Relaxed structures: Si2C3

In Si2C3, one C atom in 30 (site 4 of 4) was replaced by B or F. All runs used one cell of 50 atoms, in which the atoms and the lattice relaxed.

B substituting for C (site 4 of 4) in Si2C3 (I-4m2), 1 in 30, spin-polarized, relaxed in PBE (VASP):
{"group": "I-4", "cell": {"a": 6.68, "c": 21.569}, "sites": [["B", "2c", 0, 0.5, 0.25], ["C", "2a", 0, 0, 0], ["C", "4f", 0, 0.5, 0.041], ["C", "4f", 0, 0.5, 0.6453], ["C", "8g", 0.0961, 0.7994, 0.7499], ["C", "8g", 0.1005, 0.3, 0.4998], ["C", "8g", 0.1006, 0.7991, 0.9595], ["C", "8g", 0.1008, 0.8, 0.5406], ["C", "8g", 0.1009, 0.8026, 0.1443], ["C", "8g", 0.1012, 0.8024, 0.3557], ["Si", "4e", 0, 0, 0.1978], ["Si", "4e", 0, 0, 0.4072], ["Si", "8g", 0.099, 0.3005, 0.9068], ["Si", "8g", 0.1, 0.2996, 0.0935], ["Si", "8g", 0.1013, 0.2969, 0.3038], ["Si", "8g", 0.1019, 0.3005, 0.6977]]}

F substituting for C (site 4 of 4) in Si2C3 (I-4m2), 1 in 30, relaxed in PBE (VASP):
50
Lattice="-2.9555 -5.9594 0 5.897 -2.9726 0 4.4263 1.4934 10.9286" pbc="T T T"
C -0.012 -5.959 0.004
C 2.943 -5.946 0.004
C -1.486 -5.96 0.869
C 1.465 -5.953 0.89
C 4.417 -5.945 0.869
C 1.459 -2.96 0.85
C 4.427 -2.986 0.85
Si 1.466 -7.478 1.99
Si -1.483 -4.466 1.986
Si 4.43 -4.455 2.014
Si 1.464 -4.427 1.99
Si 1.456 -1.49 2.014
C 2.951 -7.478 3.103
C -0.021 -4.427 3.103
C 2.947 -4.423 3.11
C 2.939 -1.523 3.11
C 5.891 -4.459 3.182
Si 0.172 -5.953 4.129
Si 2.758 -5.952 4.129
Si 5.81 -5.963 4.288
Si 2.943 -2.973 4.281
Si 5.973 -2.956 4.288
C 4.253 -5.942 5.414
C 1.437 -3.045 5.444
C 7.53 -2.977 5.414
C 4.449 -2.901 5.444
F 1.465 -5.953 6.275
Si 4.394 -4.459 6.59
Si 1.492 -1.486 6.59
Si 7.369 -1.479 6.576
Si 1.456 -4.245 6.855
Si 4.43 -1.7 6.855
C 5.891 -4.459 7.709
C 5.832 -7.412 7.796
C 2.974 -4.439 7.804
C 2.912 -1.506 7.804
C 5.951 -1.506 7.796
Si 5.876 -5.917 8.889
Si 2.943 -2.973 8.939
Si 5.907 -3.002 8.889
Si 8.827 -2.965 8.894
Si 5.912 0.006 8.894
C 4.418 -5.926 10.046
C 7.354 -5.948 10.047
C 4.429 -2.97 10.047
C 7.365 -2.992 10.046
C 4.421 0.007 10.02
C 4.428 -1.481 10.913
C 7.369 -1.479 10.916
C 10.31 -1.478 10.913
